Relaxed structures: Sc4IrCo2

Films of Sc4IrCo2 were cut with (0001) or (10-11) faces. Each has the bulk's composition, and bare surfaces. Indices refer to the conventional cell of the ordered crystal (R-3m). The in-plane lattice was held at the bulk's, and all atoms relaxed.

The (0001) surface of Sc4IrCo2 (R-3m), 14.2 Å film, relaxed in r2SCAN:
14
Lattice="4.426 0 0 -2.213 3.833 0 0 0 25.504" pbc="T T F"
Sc 2.213 1.278 6.498
Co 0 0 7.492
Sc 0 2.555 8.23
Ir 2.213 1.278 9.151
Sc 0 0 10.164
Co 0 2.555 10.896
Sc 2.213 1.278 11.922
Sc 0 2.555 13.582
Co 2.213 1.278 14.609
Sc 0 0 15.34
Ir 0 2.555 16.353
Sc 2.213 1.278 17.274
Co 0 0 18.012
Sc 0 2.555 19.006

The (0001) surface of Sc4IrCo2 (R-3m), 14.2 Å film, relaxed in PBEsol:
14
Lattice="4.3946 0 0 -2.1973 3.8058 0 0 0 25.504" pbc="T T F"
Sc 2.197 1.269 6.556
Co 0 0 7.549
Sc 0 2.537 8.272
Ir 2.197 1.269 9.187
Sc 0 0 10.191
Co 0 2.537 10.913
Sc 2.197 1.269 11.931
Sc 0 2.537 13.573
Co 2.197 1.269 14.591
Sc 0 0 15.313
Ir 0 2.537 16.317
Sc 2.197 1.269 17.232
Co 0 0 17.955
Sc 0 2.537 18.948

The (10-11) surface of Sc4IrCo2 (R-3m), 11.2 Å film, relaxed in r2SCAN:
21
Lattice="4.426 0 0 -2.213 7.2602 0 0 0 23.3351" pbc="T T F"
Sc 2.213 6.207 6.472
Co 0 1.21 7.231
Sc 0 3.97 7.455
Ir 0 6.609 7.847
Sc 2.213 1.991 8.33
Co 2.213 4.733 8.674
Sc 0 0.121 9.406
Sc 0 5.19 10.222
Co 2.213 0.574 10.754
Sc 2.213 3.203 11.118
Ir 2.213 5.905 11.668
Sc 0 1.347 12.217
Co 0 3.976 12.581
Sc 0 6.619 13.113
Sc 2.213 4.429 13.929
Co 2.213 7.077 14.661
Sc 0 2.558 15.006
Ir 0 5.201 15.488
Sc 2.213 0.58 15.88
Co 2.213 3.339 16.104
Sc 2.213 5.603 16.863

The (10-11) surface of Sc4IrCo2 (R-3m), 11.2 Å film, relaxed in PBEsol:
21
Lattice="4.3946 0 0 -2.1973 7.1907 0 0 0 23.3351" pbc="T T F"
Sc 2.197 6.189 6.501
Co 0 1.243 7.29
Sc 0 3.953 7.459
Ir 0 6.57 7.874
Sc 2.197 2.003 8.317
Co 2.197 4.722 8.684
Sc 0 0.152 9.434
Sc 0 5.159 10.222
Co 2.197 0.573 10.774
Sc 2.197 3.174 11.098
Ir 2.197 5.848 11.668
Sc 0 1.332 12.237
Co 0 3.933 12.561
Sc 0 6.538 13.113
Sc 2.197 4.354 13.901
Co 2.197 6.975 14.651
Sc 0 2.503 15.018
Ir 0 5.127 15.462
Sc 2.197 0.553 15.876
Co 2.197 3.263 16.045
Sc 2.197 5.507 16.834
